Computed properties of Sn3HgSTe3 (R3m)

This crystal was derived from Pb3HgSTe3 (R3m; itself made from PbTe by substitution) by replacing Pb by Sn.

How was it computed?
We optimised the atoms and lattice with plane-wave PBEsol in our DFT code, keeping the symmetry. For comparison we relaxed it with the machine-learned potential MACE-MPA-0.

Computing times, on virtual CPUs of a shared AMD EPYC server
Method | k-points | One run
PBEsol (our DFT code) | 10×10×10 | 2.6 min on 1 CPU
r2SCAN (VASP) | 10×10×10 | not given
HSEsol (our DFT code) | 6×6×6 | 2.6 min on 8 CPUs
HSE06 (our DFT code) | 6×6×6 | 92 s on 8 CPUs
MACE-MPA-0 | n/a | under 1 s on 1 CPU
One run is the wall time to compute the 8-atom cell from scratch, at fixed geometry with those k-points, plus any analysis of its bands, orbitals and charges, which differs between methods.

A machine-learned potential finds that this structure, once disturbed, distorts and gains at least 10 meV per atom. The formation energy's elemental references include the S8 molecule. The density of states is a broadened average over interpolated bands, and can be 20% or more from the value at the Fermi level itself.

Where are the atoms?
The crystal is trigonal (R3m). Its primitive cell in POSCAR format:
Sn3HgSTe3
1.0
4.3375 0 0
-2.1688 -3.7564 0
0 2.5043 -13.7199
S Te Hg Sn
1 3 1 3
Direct
0.5007 0.0015 0.5022
0.9978 0.9957 0.9935
0.7539 0.5079 0.2618
0.2476 0.4952 0.7428
0.6224 0.2448 0.8673
0.3751 0.7502 0.1252
0.1325 0.265 0.3975
0.8699 0.7397 0.6096

What is known of its stability?
At 0 K, MACE-MPA-0 finds it unstable against strain.

What does the calculation predict?
Method | Formation energy (eV/atom) | Volume per atom (Å³) | Density of states at E_F (states/eV per atom)
PBEsol | −0.257 | 27.94 | 0.31
MACE-MPA-0 | −0.272 | 29.75 | n/a

It has no band gap in PBEsol.